Relaxed structures: In4Bi

Superlattices of In4Bi and In4Sb were built with (0001) interfaces. Each has n planes of Bi and then n of Sb, and n was varied. Each stands free: its atoms and lattice relaxed, so the two kinds of layer share one in-plane lattice. The two pure crystals are given unstrained, in the same structure.

In8BiSb (P-3m1), 1 + 1 superlattice, relaxed in PBEsol (VASP) (doubtful: differences from other cells or methods may come from unequal k-meshes, smearings or other settings):
{"group": "P-3m1", "cell": {"a": 3.355, "c": 27.271}, "sites": [["Bi", "1b", 0, 0, 0.5], ["In", "2d", "1/3", "2/3", 0.0987], ["In", "2d", "1/3", "2/3", 0.297], ["In", "2d", "1/3", "2/3", 0.6039], ["In", "2d", "1/3", "2/3", 0.8019], ["Sb", "1a", 0, 0, 0]]}

In8BiSb (P-3m1), 2 + 2 superlattice, relaxed in r2SCAN (VASP) (doubtful: differences from other cells or methods may come from unequal k-meshes, smearings or other settings):
{"group": "P-3m1", "cell": {"a": 3.373, "c": 55.727}, "sites": [["Bi", "2c", 0, 0, 0.3741], ["In", "2d", "1/3", "2/3", 0.0246], ["In", "2d", "1/3", "2/3", 0.1735], ["In", "2d", "1/3", "2/3", 0.2728], ["In", "2d", "1/3", "2/3", 0.4257], ["In", "2d", "1/3", "2/3", 0.5247], ["In", "2d", "1/3", "2/3", 0.6775], ["In", "2d", "1/3", "2/3", 0.7764], ["In", "2d", "1/3", "2/3", 0.9253], ["Sb", "2c", 0, 0, 0.1242]]}

In8BiSb (P-3m1), 2 + 2 superlattice, relaxed in PBEsol (VASP) (doubtful: differences from other cells or methods may come from unequal k-meshes, smearings or other settings):
{"group": "P-3m1", "cell": {"a": 3.339, "c": 55.001}, "sites": [["Bi", "2c", 0, 0, 0.3741], ["In", "2d", "1/3", "2/3", 0.0247], ["In", "2d", "1/3", "2/3", 0.1735], ["In", "2d", "1/3", "2/3", 0.2728], ["In", "2d", "1/3", "2/3", 0.4256], ["In", "2d", "1/3", "2/3", 0.5247], ["In", "2d", "1/3", "2/3", 0.6776], ["In", "2d", "1/3", "2/3", 0.7766], ["In", "2d", "1/3", "2/3", 0.9254], ["Sb", "2c", 0, 0, 0.1241]]}

In4Sb (P-3m1), unstable to distortion according to a learned potential, relaxed in r2SCAN (VASP) (doubtful: differences from other cells or methods may come from unequal k-meshes, smearings or other settings):
{"group": "P-3m1", "cell": {"a": 3.401, "c": 13.419}, "sites": [["In", "2d", "1/3", "2/3", 0.1984], ["In", "2d", "1/3", "2/3", 0.6008], ["Sb", "1a", 0, 0, 0]]}

In4Sb (P-3m1), unstable to distortion according to a learned potential, relaxed in PBEsol (VASP) (doubtful: differences from other cells or methods may come from unequal k-meshes, smearings or other settings):
{"group": "P-3m1", "cell": {"a": 3.361, "c": 13.285}, "sites": [["In", "2d", "1/3", "2/3", 0.1988], ["In", "2d", "1/3", "2/3", 0.6006], ["Sb", "1a", 0, 0, 0]]}
